Relaxed structures: YNi2Ga

In YNi2Ga, every Ga atom was replaced by Zn, Ge or In. Each began in the structure of YNi2Ga, and the atoms and the lattice relaxed within its symmetry.

YNi2Ga (P63/mmc), relaxed in OFR2 (VASP):
{"group": "P6_3/mmc", "cell": {"a": 4.082, "c": 8.821}, "sites": [["Ga", "2a", 0, 0, 0], ["Ni", "4f", "1/3", "2/3", 0.5611], ["Y", "2c", "1/3", "2/3", 0.25]]}

YNi2Zn (P63/mmc), relaxed in PBEsol (our DFT code) (doubtful: two programs disagree under PBEsol):
{"group": "P6_3/mmc", "cell": {"a": 4.091, "c": 8.703}, "sites": [["Ni", "4f", "1/3", "2/3", 0.5613], ["Y", "2c", "1/3", "2/3", 0.25], ["Zn", "2a", 0, 0, 0]]}

YNi2In (P63/mmc), relaxed in OFR2 (VASP):
{"group": "P6_3/mmc", "cell": {"a": 4.343, "c": 8.442}, "sites": [["In", "2a", 0, 0, 0], ["Ni", "4f", "1/3", "2/3", 0.5835], ["Y", "2c", "1/3", "2/3", 0.25]]}
